Computed properties of CaLaZn4 (Imm2)

CaLaZn4 was modelled from CaLaAu4 (Imm2) by replacing Au by Zn.

The DFT code relaxed the cell in r2SCAN, with the DFT code's soft PAW datasets, plane waves to 500 eV, Gaussian smearing of 0.1 eV. A copy was also relaxed with the hybrid HSE06, PBEsol and the machine-learned potential PET-OMat-S.

Computing times, on virtual CPUs of a shared AMD EPYC server
Method | k-points | One run
r2SCAN | 10×10×10 | 2.6 min on 1 CPU
PBEsol | 10×10×10 | 87 s on 1 CPU
HISS | 8×8×8 | 96 s on 8 CPUs
HSE06 | 8×8×8 | 90 s on 8 CPUs
PET-OMat-S | n/a | under 1 s on 1 CPU
One run is the wall time to compute the 6-atom cell from scratch, at fixed geometry with those k-points, plus any analysis of its bands, orbitals and charges, which differs between methods.

HSE06 tends to make a metal's bands too wide and its moments too large, so a GGA is often nearer to measurement. The density of states is a broadened average over interpolated bands, and can be 20% or more from the value at the Fermi level itself.

The crystal is orthorhombic (Imm2). Its primitive cell in extended XYZ format, in Å:
6
Lattice="-2.2985 3.7318 3.7686 2.2985 -3.7318 3.7686 2.2985 3.7318 -3.7686" pbc="T T T"
Ca 0 0 7.518
La 2.298 0 3.12
Zn 0 1.415 4.721
Zn 2.298 2.317 0.953
Zn 0 2.268 2.237
Zn 0 5.195 2.237

Formation energy (eV/atom): r2SCAN gives −0.356, HSE06 gives −0.331, PBEsol gives −0.314, PET-OMat-S gives −0.341
Volume per atom (Å³): r2SCAN gives 21.55, HSE06 gives 22.47, PBEsol gives 20.76, PET-OMat-S gives 22.06
Bulk modulus (GPa): PBEsol gives 55, PET-OMat-S gives 48
Density of states at E_F (states/eV per atom): r2SCAN gives 0.67, HSE06 gives 0.58, PBEsol gives 0.73
Shear modulus (GPa): PBEsol gives 22, PET-OMat-S gives 23
Debye temperature from elasticity (K): PBEsol gives 237, PET-OMat-S gives 242
Highest phonon at Γ (cm⁻¹): r2SCAN gives 182, PBEsol gives 185, PET-OMat-S gives 175

It has no band gap in r2SCAN, and the states at the Fermi level are mainly Zn p and La d. It has none in HISS or HSE06 either.

At 0 K, r2SCAN finds no imaginary vibration at the zone centre.